Relaxed structures: Ni

Films of Ni with (111) faces were cut to different thicknesses. Each has the bulk's composition, and bare surfaces. The in-plane lattice was held at the bulk's, and all atoms relaxed.

The (111) surface of Ni (Fm-3m), 4.1 Å film, spin-polarized, relaxed in PBE (VASP):
2
Lattice="2.4875 0 0 -1.2437 2.1542 0 0 0 15.0309" pbc="T T F"
Ni 0 1.436 6.528
Ni 1.244 0.718 8.503

The (111) surface of Ni (Fm-3m), 4.1 Å film, spin-polarized, relaxed in WC (GPAW):
2
Lattice="2.4555 0 0 -1.2278 2.1266 0 0 0 15.0309" pbc="T T F"
Ni 0 1.418 6.539
Ni 1.228 0.709 8.492

The (111) surface of Ni (Fm-3m), 4.1 Å film, spin-polarized, relaxed in r2SCAN (VASP):
2
Lattice="2.4591 0 0 -1.2296 2.1297 0 0 0 15.0309" pbc="T T F"
Ni 0 1.42 6.541
Ni 1.23 0.71 8.49

The (111) surface of Ni (Fm-3m), 4.1 Å film, spin-polarized, relaxed in LDA (CP2K):
2
Lattice="2.4241 0 0 -1.2121 2.0994 0 0 0 15.0309" pbc="T T F"
Ni 0 1.4 6.552
Ni 1.212 0.7 8.479

The (111) surface of Ni (Fm-3m), 6.1 Å film, spin-polarized, relaxed in PBE (VASP):
3
Lattice="2.4875 0 0 -1.2437 2.1542 0 0 0 17.0618" pbc="T T F"
Ni 0 1.436 6.531
Ni 1.244 0.718 8.531
Ni 0 0 10.531

The (111) surface of Ni (Fm-3m), 6.1 Å film, spin-polarized, relaxed in WC (GPAW):
3
Lattice="2.4555 0 0 -1.2278 2.1266 0 0 0 17.0618" pbc="T T F"
Ni 0 1.418 6.554
Ni 1.228 0.709 8.531
Ni 0 0 10.508

The (111) surface of Ni (Fm-3m), 6.1 Å film, spin-polarized, relaxed in r2SCAN (VASP) (doubtful):
3
Lattice="2.4591 0 0 -1.2296 2.1297 0 0 0 17.0618" pbc="T T F"
Ni 0 1.42 6.544
Ni 1.23 0.71 8.531
Ni 0 0 10.518

The (111) surface of Ni (Fm-3m), 8.1 Å film, spin-polarized, relaxed in PBE (VASP):
4
Lattice="2.4875 0 0 -1.2437 2.1542 0 0 0 19.0927" pbc="T T F"
Ni 0 1.436 6.529
Ni 1.244 0.718 8.534
Ni 0 0 10.559
Ni 0 1.436 12.563

The (111) surface of Ni (Fm-3m), 8.1 Å film, spin-polarized, relaxed in WC (GPAW):
4
Lattice="2.4555 0 0 -1.2278 2.1266 0 0 0 19.0927" pbc="T T F"
Ni 0 1.418 6.566
Ni 1.228 0.709 8.546
Ni 0 0 10.546
Ni 0 1.418 12.527

The (111) surface of Ni (Fm-3m), 8.1 Å film, spin-polarized, relaxed in r2SCAN (VASP):
4
Lattice="2.4591 0 0 -1.2296 2.1297 0 0 0 19.0927" pbc="T T F"
Ni 0 1.42 6.565
Ni 1.23 0.71 8.549
Ni 0 0 10.544
Ni 0 1.42 12.528

The (111) surface of Ni (Fm-3m), 10.2 Å film, spin-polarized, relaxed in PBE (VASP):
5
Lattice="2.4875 0 0 -1.2437 2.1542 0 0 0 21.1236" pbc="T T F"
Ni 0 1.436 6.529
Ni 1.244 0.718 8.533
Ni 0 0 10.562
Ni 0 1.436 12.591
Ni 1.244 0.718 14.595

The (111) surface of Ni (Fm-3m), 10.2 Å film, spin-polarized, relaxed in WC (GPAW):
5
Lattice="2.4555 0 0 -1.2278 2.1266 0 0 0 21.1236" pbc="T T F"
Ni 0 1.418 6.578
Ni 1.228 0.709 8.558
Ni 0 0 10.562
Ni 0 1.418 12.565
Ni 1.228 0.709 14.546

The (111) surface of Ni (Fm-3m), 10.2 Å film, spin-polarized, relaxed in r2SCAN (VASP):
5
Lattice="2.4591 0 0 -1.2296 2.1297 0 0 0 21.1236" pbc="T T F"
Ni 0 1.42 6.558
Ni 1.23 0.71 8.546
Ni 0 0 10.562
Ni 0 1.42 12.578
Ni 1.23 0.71 14.566
